Relaxed structures: MoRu

Films of MoRu with (100) faces were cut to different thicknesses. Each has the bulk's composition, and bare surfaces. Indices refer to the conventional cell of the ordered crystal (C2). On the hexagonal axes of the simpler crystal in which Mo and Ru aren't told apart, (100) is of the type {11-22}. The in-plane lattice was held at the bulk's, and all atoms relaxed.

MoRu (C2), relaxed in r2SCAN (VASP):
{"group": "C2", "cell": {"a": 8.281, "b": 4.811, "c": 5.183, "beta": 121.7}, "sites": [["Mo", "2b", 0, 0.596, 0.5], ["Mo", "4c", 0.1555, 0.2471, 0.9712], ["Ru", "2a", 0, 0.7506, 0], ["Ru", "4c", 0.1752, 0.0796, 0.5094]]}

MoRu (C2), relaxed in PBEsol (VASP):
{"group": "C2", "cell": {"a": 8.238, "b": 4.773, "c": 5.165, "beta": 122.01}, "sites": [["Mo", "2b", 0, 0.5948, 0.5], ["Mo", "4c", 0.1582, 0.2466, 0.9789], ["Ru", "2a", 0, 0.7508, 0], ["Ru", "4c", 0.1736, 0.0806, 0.5077]]}

The (100) surface of MoRu (C2), 3.5 Å film, relaxed in r2SCAN (VASP):
6
Lattice="5.1826 0 0 0 4.8117 0 0 0 15.4274" pbc="T T F"
Ru 3.913 2.797 6.653
Mo 1.283 3.616 6.772
Mo 4.784 0.653 7.714
Ru 2.193 0.956 7.714
Mo 3.103 3.616 8.655
Ru 0.473 2.797 8.774

The (100) surface of MoRu (C2), 3.5 Å film, relaxed in PBEsol (VASP):
6
Lattice="5.1653 0 0 0 4.7724 0 0 0 15.4274" pbc="T T F"
Ru 3.922 2.775 6.658
Mo 1.292 3.58 6.773
Mo 4.768 0.641 7.714
Ru 2.186 0.966 7.714
Mo 3.08 3.58 8.654
Ru 0.45 2.775 8.769

The (100) surface of MoRu (C2), 7.0 Å film, relaxed in r2SCAN (VASP):
12
Lattice="5.1826 0 0 0 4.8117 0 0 0 18.9214" pbc="T T F"
Ru 4.042 2.791 6.64
Mo 1.299 3.665 6.774
Mo 4.757 0.511 7.711
Ru 2.164 1.102 7.659
Mo 3.031 3.546 8.783
Ru 0.405 2.819 8.935
Ru 0.991 0.413 9.987
Mo 3.549 1.14 10.138
Mo 1.822 2.917 11.21
Ru 4.415 3.508 11.263
Mo 0.098 1.259 12.147
Ru 2.537 0.385 12.282

The (100) surface of MoRu (C2), 7.0 Å film, relaxed in PBEsol (VASP):
12
Lattice="5.1653 0 0 0 4.7724 0 0 0 18.9214" pbc="T T F"
Ru 4.029 2.776 6.677
Mo 1.306 3.629 6.779
Mo 4.744 0.496 7.706
Ru 2.155 1.109 7.676
Mo 2.992 3.516 8.821
Ru 0.392 2.792 8.942
Ru 1 0.405 9.979
Mo 3.565 1.129 10.1
Mo 1.814 2.882 11.215
Ru 4.402 3.495 11.245
Mo 0.086 1.243 12.142
Ru 2.528 0.39 12.245

The (100) surface of MoRu (C2), 10.5 Å film, relaxed in r2SCAN (VASP):
18
Lattice="5.1826 0 0 0 4.8117 0 0 0 22.4154" pbc="T T F"
Ru 4.062 2.785 6.62
Mo 1.323 3.656 6.764
Ru 2.174 1.11 7.647
Mo 4.77 0.527 7.709
Mo 3.051 3.569 8.768
Ru 0.403 2.805 8.907
Ru 1.062 0.384 9.977
Mo 3.566 1.176 10.101
Mo 1.795 2.858 11.208
Ru 4.386 3.61 11.208
Mo 0.023 1.176 12.314
Ru 2.527 0.384 12.439
Ru 3.186 2.805 13.509
Mo 0.539 3.569 13.647
Mo 4.003 0.527 14.707
Ru 1.415 1.11 14.768
Mo 2.267 3.656 15.651
Ru 4.71 2.785 15.795

The (100) surface of MoRu (C2), 10.5 Å film, relaxed in PBEsol (VASP):
18
Lattice="5.1653 0 0 0 4.7724 0 0 0 22.4154" pbc="T T F"
Ru 4.038 2.769 6.659
Mo 1.311 3.626 6.779
Mo 4.745 0.513 7.725
Ru 2.159 1.113 7.676
Mo 3.012 3.538 8.802
Ru 0.385 2.782 8.922
Ru 1.053 0.382 9.991
Mo 3.569 1.162 10.095
Mo 1.789 2.827 11.208
Ru 4.371 3.579 11.208
Mo 0.009 1.162 12.321
Ru 2.524 0.382 12.424
Ru 3.192 2.782 13.493
Mo 0.566 3.538 13.613
Mo 3.998 0.513 14.691
Ru 1.419 1.113 14.74
Mo 2.266 3.626 15.636
Ru 4.704 2.769 15.756

The (100) surface of MoRu (C2), 14.0 Å film, relaxed in r2SCAN (VASP):
24
Lattice="5.1826 0 0 0 4.8117 0 0 0 25.9094" pbc="T T F"
Ru 4.04 2.798 6.613
Mo 1.31 3.667 6.733
Ru 2.194 1.094 7.619
Mo 4.782 0.522 7.703
Mo 3.04 3.569 8.751
Ru 0.415 2.81 8.882
Ru 1.086 0.382 9.951
Mo 3.578 1.185 10.089
Mo 1.773 2.862 11.222
Ru 4.382 3.607 11.186
Mo 0.049 1.184 12.286
Ru 2.524 0.378 12.422
Ru 3.259 2.784 13.487
Mo 0.551 3.59 13.624
Mo 4.01 0.456 14.688
Ru 1.401 1.201 14.724
Mo 2.205 3.591 15.82
Ru 4.697 2.788 15.958
Ru 0.185 0.404 17.027
Mo 2.742 1.164 17.158
Mo 1.001 2.928 18.207
Ru 3.588 3.5 18.291
Mo 4.473 1.261 19.176
Ru 1.743 0.392 19.297

The (100) surface of MoRu (C2), 14.0 Å film, relaxed in PBEsol (VASP):
24
Lattice="5.1653 0 0 0 4.7724 0 0 0 25.9094" pbc="T T F"
Ru 4.019 2.773 6.672
Mo 1.297 3.635 6.771
Mo 4.746 0.506 7.733
Ru 2.161 1.105 7.674
Mo 2.995 3.539 8.806
Ru 0.384 2.79 8.923
Ru 1.067 0.38 9.986
Mo 3.577 1.167 10.094
Mo 1.768 2.833 11.232
Ru 4.36 3.578 11.208
Mo 0.019 1.174 12.305
Ru 2.513 0.382 12.415
Ru 3.25 2.768 13.494
Mo 0.579 3.56 13.604
Mo 3.995 0.447 14.677
Ru 1.403 1.192 14.701
Mo 2.186 3.554 15.816
Ru 4.697 2.766 15.924
Ru 0.215 0.404 16.986
Mo 2.768 1.152 17.104
Mo 1.018 2.892 18.176
Ru 3.602 3.491 18.235
Mo 4.467 1.249 19.139
Ru 1.745 0.387 19.238
